Relaxed structures: Pb4SSe2Te

In Pb4SSe2Te, every Pb atom was replaced by Cd or Hg. Each began in the structure of Pb4SSe2Te, and the atoms and the lattice relaxed within its symmetry.

Cd4SSe2Te (P2/m), unstable to distortion according to a learned potential, relaxed in r2SCAN (our DFT code):
{"group": "P2/m", "cell": {"a": 7.031, "b": 4.047, "c": 7.035, "beta": 109.34}, "sites": [["Cd", "2m", 0.2488, 0, 0.7392], ["Cd", "2n", 0.2574, 0.5, 0.2642], ["S", "1f", 0, 0.5, 0.5], ["Se", "1e", 0.5, 0.5, 0], ["Se", "1g", 0.5, 0, 0.5], ["Te", "1a", 0, 0, 0]]}

Cd4SSe2Te (P2/m), unstable to distortion according to a learned potential, relaxed in PBEsol (VASP):
{"group": "P2/m", "cell": {"a": 6.966, "b": 3.989, "c": 6.99, "beta": 109.25}, "sites": [["Cd", "2m", 0.2481, 0, 0.7383], ["Cd", "2n", 0.2579, 0.5, 0.2651], ["S", "1f", 0, 0.5, 0.5], ["Se", "1e", 0.5, 0.5, 0], ["Se", "1g", 0.5, 0, 0.5], ["Te", "1a", 0, 0, 0]]}

Hg4SSe2Te (P2/m), unstable to distortion according to a learned potential, relaxed in r2SCAN (our DFT code):
{"group": "P2/m", "cell": {"a": 7.069, "b": 4.084, "c": 7.096, "beta": 109.28}, "sites": [["Hg", "2m", 0.2485, 0, 0.7395], ["Hg", "2n", 0.2561, 0.5, 0.263], ["S", "1f", 0, 0.5, 0.5], ["Se", "1e", 0.5, 0.5, 0], ["Se", "1g", 0.5, 0, 0.5], ["Te", "1a", 0, 0, 0]]}

Hg4SSe2Te (P2/m), unstable to distortion according to a learned potential, relaxed in PBEsol (VASP):
{"group": "P2/m", "cell": {"a": 6.993, "b": 4.037, "c": 7.029, "beta": 109.29}, "sites": [["Hg", "2m", 0.2483, 0, 0.7391], ["Hg", "2n", 0.256, 0.5, 0.2632], ["S", "1f", 0, 0.5, 0.5], ["Se", "1e", 0.5, 0.5, 0], ["Se", "1g", 0.5, 0, 0.5], ["Te", "1a", 0, 0, 0]]}

Hg4SSe2Te (P2/m), held on the lattice of Pb4SSe2Te, relaxed in r2SCAN (our DFT code):
{"group": "P2/m", "cell": {"a": 7.62, "b": 4.401, "c": 7.626, "beta": 109.49}, "sites": [["Hg", "2m", 0.2563, 0, 0.7479], ["Hg", "2n", 0.2677, 0.5, 0.2527], ["S", "1e", 0.5, 0.5, 0], ["Se", "1f", 0, 0.5, 0.5], ["Se", "1g", 0.5, 0, 0.5], ["Te", "1a", 0, 0, 0]]}

Hg4SSe2Te (P2/m), held on the lattice of Pb4SSe2Te, relaxed in PBEsol (VASP):
{"group": "P2/m", "cell": {"a": 7.523, "b": 4.349, "c": 7.526, "beta": 109.53}, "sites": [["Hg", "2m", 0.2588, 0, 0.7504], ["Hg", "2n", 0.2644, 0.5, 0.2548], ["S", "1e", 0.5, 0.5, 0], ["Se", "1f", 0, 0.5, 0.5], ["Se", "1g", 0.5, 0, 0.5], ["Te", "1a", 0, 0, 0]]}
